Relaxed structures: Fe6CoPt2Ni

Hydrostatic pressure was applied to Fe6CoPt2Ni. The atoms and the lattice relaxed at each pressure.

Fe6CoPt2Ni (P4mm), at 2.5 GPa, spin-polarized, relaxed in r2SCAN (VASP):
{"group": "P4mm", "cell": {"a": 2.753, "c": 16.283}, "sites": [["Co", "1b", 0.5, 0.5, 0.1841], ["Fe", "1a", 0, 0, 0.0948], ["Fe", "1a", 0, 0, 0.2733], ["Fe", "1a", 0, 0, 0.4969], ["Fe", "1a", 0, 0, 0.7216], ["Fe", "1a", 0, 0, 0.9121], ["Fe", "1b", 0.5, 0.5, 0.0028], ["Ni", "1b", 0.5, 0.5, 0.8217], ["Pt", "1b", 0.5, 0.5, 0.383], ["Pt", "1b", 0.5, 0.5, 0.6099]]}

Fe6CoPt2Ni (P4mm), at 2.5 GPa, spin-polarized, relaxed in PBEsol (VASP):
{"group": "P4mm", "cell": {"a": 2.702, "c": 16.267}, "sites": [["Co", "1b", 0.5, 0.5, 0.1813], ["Fe", "1a", 0, 0, 0.0929], ["Fe", "1a", 0, 0, 0.2729], ["Fe", "1a", 0, 0, 0.4981], ["Fe", "1a", 0, 0, 0.7225], ["Fe", "1a", 0, 0, 0.9127], ["Fe", "1b", 0.5, 0.5, 0.0025], ["Ni", "1b", 0.5, 0.5, 0.8218], ["Pt", "1b", 0.5, 0.5, 0.3848], ["Pt", "1b", 0.5, 0.5, 0.6104]]}

Fe6CoPt2Ni (P4mm), at 5 GPa, spin-polarized, relaxed in r2SCAN (VASP):
{"group": "P4mm", "cell": {"a": 2.744, "c": 16.212}, "sites": [["Co", "1b", 0.5, 0.5, 0.184], ["Fe", "1a", 0, 0, 0.0946], ["Fe", "1a", 0, 0, 0.2732], ["Fe", "1a", 0, 0, 0.497], ["Fe", "1a", 0, 0, 0.7218], ["Fe", "1a", 0, 0, 0.912], ["Fe", "1b", 0.5, 0.5, 0.0027], ["Ni", "1b", 0.5, 0.5, 0.8216], ["Pt", "1b", 0.5, 0.5, 0.3831], ["Pt", "1b", 0.5, 0.5, 0.61]]}

Fe6CoPt2Ni (P4mm), at 5 GPa, spin-polarized, relaxed in PBEsol (VASP):
{"group": "P4mm", "cell": {"a": 2.692, "c": 16.203}, "sites": [["Co", "1b", 0.5, 0.5, 0.1811], ["Fe", "1a", 0, 0, 0.0927], ["Fe", "1a", 0, 0, 0.2729], ["Fe", "1a", 0, 0, 0.4982], ["Fe", "1a", 0, 0, 0.7228], ["Fe", "1a", 0, 0, 0.9127], ["Fe", "1b", 0.5, 0.5, 0.0024], ["Ni", "1b", 0.5, 0.5, 0.8218], ["Pt", "1b", 0.5, 0.5, 0.3849], ["Pt", "1b", 0.5, 0.5, 0.6106]]}

Fe6CoPt2Ni (P4mm), at 7.5 GPa, spin-polarized, relaxed in r2SCAN (VASP):
{"group": "P4mm", "cell": {"a": 2.734, "c": 16.147}, "sites": [["Co", "1b", 0.5, 0.5, 0.1838], ["Fe", "1a", 0, 0, 0.0944], ["Fe", "1a", 0, 0, 0.2731], ["Fe", "1a", 0, 0, 0.4971], ["Fe", "1a", 0, 0, 0.722], ["Fe", "1a", 0, 0, 0.912], ["Fe", "1b", 0.5, 0.5, 0.0026], ["Ni", "1b", 0.5, 0.5, 0.8216], ["Pt", "1b", 0.5, 0.5, 0.3832], ["Pt", "1b", 0.5, 0.5, 0.6102]]}

Fe6CoPt2Ni (P4mm), at 7.5 GPa, spin-polarized, relaxed in PBEsol (VASP):
{"group": "P4mm", "cell": {"a": 2.683, "c": 16.148}, "sites": [["Co", "1b", 0.5, 0.5, 0.1808], ["Fe", "1a", 0, 0, 0.0925], ["Fe", "1a", 0, 0, 0.2728], ["Fe", "1a", 0, 0, 0.4983], ["Fe", "1a", 0, 0, 0.723], ["Fe", "1a", 0, 0, 0.9128], ["Fe", "1b", 0.5, 0.5, 0.0023], ["Ni", "1b", 0.5, 0.5, 0.8218], ["Pt", "1b", 0.5, 0.5, 0.385], ["Pt", "1b", 0.5, 0.5, 0.6107]]}
